Relaxed structures: NaCl

In NaCl, a fraction x of the Cl atoms was replaced by Br. Every composition used one cell of 8 atoms with 4 of these sites, and the atoms and the lattice relaxed.

NaCl (Fm-3m), relaxed in rSCAN (GPAW):
{"group": "Fm-3m", "cell": {"a": 5.594}, "sites": [["Cl", "4b", 0, 0, 0.5], ["Na", "4a", 0, 0, 0]]}

Na4BrCl3 (Pm-3m), relaxed in PBEsol (VASP):
{"group": "Pm-3m", "cell": {"a": 5.683}, "sites": [["Br", "1b", 0.5, 0.5, 0.5], ["Cl", "3d", 0, 0, 0.5], ["Na", "1a", 0, 0, 0], ["Na", "3c", 0, 0.5, 0.5]]}

Na4BrCl3 (Pm-3m), relaxed in rSCAN (GPAW):
{"group": "Pm-3m", "cell": {"a": 5.69}, "sites": [["Br", "1b", 0.5, 0.5, 0.5], ["Cl", "3d", 0, 0, 0.5], ["Na", "1a", 0, 0, 0], ["Na", "3c", 0, 0.5, 0.5]]}

Na2BrCl (P4/mmm), relaxed in PBEsol (VASP):
{"group": "P4/mmm", "cell": {"a": 4.078, "c": 5.762}, "sites": [["Br", "1b", 0, 0, 0.5], ["Cl", "1c", 0.5, 0.5, 0], ["Na", "1a", 0, 0, 0], ["Na", "1d", 0.5, 0.5, 0.5]]}

Na2BrCl (P4/mmm), relaxed in rSCAN (GPAW):
{"group": "P4/mmm", "cell": {"a": 4.089, "c": 5.777}, "sites": [["Br", "1b", 0, 0, 0.5], ["Cl", "1c", 0.5, 0.5, 0], ["Na", "1a", 0, 0, 0], ["Na", "1d", 0.5, 0.5, 0.5]]}

Na4Br3Cl (Pm-3m), relaxed in rSCAN (GPAW):
{"group": "Pm-3m", "cell": {"a": 5.865}, "sites": [["Br", "3c", 0, 0.5, 0.5], ["Cl", "1a", 0, 0, 0], ["Na", "1b", 0.5, 0.5, 0.5], ["Na", "3d", 0, 0, 0.5]]}
